Relaxed structures: Fe5Rh4Co

The amount of Pt in Fe5Rh4Co was varied, by putting it in place of one Fe atom (8-fold site) in cells of 30, 20 and 10 atoms. In each cell the atoms and the lattice relaxed.

Pt substituting for Fe (8-fold site) in Fe5Rh4Co (P4/m), 6.67% Pt, spin-polarized, relaxed in PBE (VASP):
{"group": "P4/m", "cell": {"a": 6.687, "c": 8.924}, "sites": [["Co", "1d", 0.5, 0.5, 0.5], ["Co", "2h", 0.5, 0.5, 0.164], ["Fe", "2g", 0, 0, 0.3215], ["Fe", "4j", 0.2098, 0.3877, 0], ["Fe", "8l", 0.2161, 0.3996, 0.3374], ["Pt", "1a", 0, 0, 0], ["Rh", "4k", 0.0917, 0.6996, 0.5], ["Rh", "8l", 0.1022, 0.6832, 0.1718]]}

Pt substituting for Fe (8-fold site) in Fe5Rh4Co (P4/m), 10% Pt, spin-polarized, relaxed in PBE (VASP):
{"group": "P4/m", "cell": {"a": 6.707, "c": 5.949}, "sites": [["Co", "2h", 0.5, 0.5, 0.2441], ["Fe", "1b", 0, 0, 0.5], ["Fe", "4j", 0.2094, 0.3884, 0], ["Fe", "4k", 0.2178, 0.3969, 0.5], ["Pt", "1a", 0, 0, 0], ["Rh", "8l", 0.0999, 0.6839, 0.2564]]}

Pt substituting for Fe (8-fold site) in Fe5Rh4Co (P4/m), 20% Pt, spin-polarized, relaxed in PBE (VASP):
{"group": "P4/m", "cell": {"a": 6.819, "c": 2.904}, "sites": [["Co", "1d", 0.5, 0.5, 0.5], ["Fe", "4j", 0.2146, 0.386, 0], ["Pt", "1a", 0, 0, 0], ["Rh", "4k", 0.1022, 0.6731, 0.5]]}
